Trigonal HfMo2O8 from first principles

This crystal was modelled from HfW2O8 (P-3m1) by replacing W by Mo.

Method
VASP relaxed the cell in HSE06+D3, with PBE PAW potentials (O, Mo_sv, Hf_pv), a 520 eV cutoff, Gaussian smearing of 0.02 eV, 25% exact exchange screened at 0.2 1/Å, and energies, forces and stresses corrected to twice the k-points along each axis by r2SCAN's change. A copy was also relaxed with r2SCAN+D3(BJ) (our DFT code).

Computing times, on virtual CPUs of a shared AMD EPYC server
Method | k-points | One run
HSE06+D3 (VASP) | 2×2×2 | not given
r2SCAN+D3(BJ) (our DFT code) | 5×5×5 | 27 s on 1 CPU
MVS (VASP) | 5×5×5 | not given
PBE0-1/3 (our DFT code) | 3×3×3 | 47 s on 1 CPU
HSE06+BSE (VASP) | 5×5×5 | not given
One run is the wall time to compute the 11-atom cell from scratch, at fixed geometry with those k-points, plus any analysis of its bands, orbitals and charges, which differs between methods. Semilocal runs correct the energies, forces and stresses of HSE06+D3 (VASP) for a coarse k-mesh, and a single run's time leaves them out. The time of a method with +BSE in its name includes its semilocal bands and screening, but not the run whose gap it borrows.

HSE06+D3 (VASP): In tests on layered crystals, this functional mostly had a layer's own lattice within 1%, but put the layers 2 to 3% too far apart. The HSE06+D3 k-mesh is coarse, which can put its gap about 0.1 eV off.

Properties
Method | Band gap (eV) | Formation energy (eV/atom) | Volume per atom (Å³) | Harmonic-mean electron mass (m_e)
HSE06+D3 | 4.88 | n/a | 16.32 | n/a
r2SCAN+D3(BJ) | 3.78 | −2.547 | 15.82 | 0.908

In HSE06+D3 the gap is indirect; the valence edge is mainly O p; the conduction edge is mainly Mo d and Hf d. PBE0-1/3 typically makes a semiconductor's gap 1.1 eV too wide. The hybrid PBE0-1/3 in our DFT code disagrees on the band gap, giving 6.44 eV. Local-orbital optB88-vdW in the program SIESTA has no result, as it relaxes the crystal to another structure. Excitons were added by the Bethe-Salpeter equation (HSE06+BSE, in VASP), on PBEsol bands moved rigidly to the gap of HSE06+D3. In tests, such excitons' binding energies lay up to 35% above those of published calculations. The ions are held still. In a polar crystal their screening weakens the real binding, at times severalfold if it is well under 1 eV. The equation's k-mesh and limited bands can put its refractive index 5% off, or 10% near the absorption edge. HSE06's gap is often 1 to 3 eV too narrow in a wide-gap crystal, and about 1 eV in a thin film, which puts the excitons too low by as much, and an index up to 15% too high. In HSE06+BSE, the lowest direct exciton's binding energy is 1.45 eV, the lowest bright exciton's energy is 3.63 eV and the mean refractive index at 589 nm is 2.04. The binding energy counts from the smallest direct gap, and that exciton is dark or weak.

Experiment
A sample of this composition has been made, with a cell that fits Pmn21 (Allen, 2003).

Stability
At 0 K, HSE06+D3 finds no imaginary vibration at the zone centre, though rVV10 in our DFT code finds it unstable against strain.

Structure
The crystal is trigonal (P-3m1). Its primitive cell in POSCAR format:
HfMo2O8
1.0
2.9123 -5.0442 0
2.9123 5.0442 0
0 0 6.1105
O Hf Mo
8 1 2
Direct
0.3333 0.6667 0.5634
0.6667 0.3333 0.4366
0.1672 0.8328 0.191
0.8328 0.1672 0.809
0.1672 0.3344 0.191
0.8328 0.6656 0.809
0.6656 0.8328 0.191
0.3344 0.1672 0.809
0 0 0
0.3333 0.6667 0.2874
0.6667 0.3333 0.7126